Computed properties of CaHfGeO5 (C2/c)

The starting structure is a calculated one from the Alexandria database (agm005063637).

Method
Our DFT code relaxed the cell in r2SCAN, with our DFT code's soft PAW datasets, plane waves to 500 eV, Gaussian smearing of 0.02 eV. That geometry also served for the hybrid HSE06 (VASP) and the hybrid RS-DDH+SOC (our DFT code). A copy was also relaxed with PBEsol (our DFT code).

Computing times, on virtual CPUs of a shared AMD EPYC server
Method | k-points | One run
r2SCAN (our DFT code) | 5×5×4 | 94 s on 1 CPU
PBEsol (our DFT code) | 5×5×4 | 52 s on 1 CPU
mBJ (VASP) | 5×5×4 | not given
TASK (GPAW) | 5×5×4 | not given
HSE06 (VASP) | 3×3×2 | not given
RS-DDH+SOC (our DFT code) | 3×3×2 | 6.3 min on 4 CPUs
HSE06+BSE (VASP) | 4×4×3 | not given
One run is the wall time to compute the 16-atom cell from scratch, at fixed geometry with those k-points, plus any analysis of its bands, orbitals and charges, which differs between methods. One run of RS-DDH+SOC (our DFT code) leaves out the run for its permittivity. The time of a method with +BSE in its name includes its semilocal bands and screening, but not the run whose gap it borrows.

A static permittivity above about 25 can be sensitive to the pseudopotential for Hf. Programs then differ by 10 to 40%, and two that agree can share an error. RS-DDH is a range-separated dielectric-dependent hybrid on PBE, with a quarter of exact exchange within the Thomas-Fermi range and a share 1/ε∞ beyond it. By the cell's electronic permittivity in r2SCAN, 1/ε∞ is 28.3%.

Structure
Monoclinic, C2/c (No. 15), with a = 6.829 Å, b = 9.104 Å, c = 7.440 Å, β = 113.4°
O 4e (0, 0.084, 3/4), 8f (0.111, 0.210, 0.121), 8f (0.320, 0.057, 0.582)
Ca 4e (0, 0.670, 1/4)
Ge 4e (0, 0.321, 1/4)
Hf 4a (0, 0, 0)

Ca has 7 O at 2.24 to 2.78 Å; Hf has 6 O at 2.01 to 2.12 Å; Ge has 4 O at 1.75 to 1.76 Å.

Properties
Property | Method and value
Band gap (eV) | r2SCAN gives 4.52, HSE06 gives 5.70, PBEsol gives 3.73, RS-DDH+SOC gives 6.63
Formation energy (eV/atom) | r2SCAN gives −3.011, PBEsol gives −2.825
Volume per atom (Å³) | r2SCAN gives 13.27, PBEsol gives 13.19
Mean static permittivity | r2SCAN gives 21.5, PBEsol gives 25.4
Harmonic-mean electron mass (m_e) | r2SCAN gives 0.445, PBEsol gives 0.426
Long-wavelength refractive index | r2SCAN gives 1.88, PBEsol gives 1.96
Highest TO phonon at Γ (cm⁻¹) | r2SCAN gives 870, PBEsol gives 849

In r2SCAN the gap is direct; the valence edge is mainly O p. Excitons were added by the Bethe-Salpeter equation (HSE06+BSE, in VASP), on PBEsol bands moved rigidly to the gap of HSE06. The equation's k-mesh and limited bands can put its refractive index 5% off, or 10% near the absorption edge. HSE06's gap is often 1 to 3 eV too narrow in a wide-gap crystal, and about 1 eV in a thin film, which puts the excitons too low by as much, and an index up to 15% too high. In HSE06+BSE, the mean refractive index at 589 nm is 1.97.

Stability
At 0 K, r2SCAN finds a vibration that is very soft or unstable.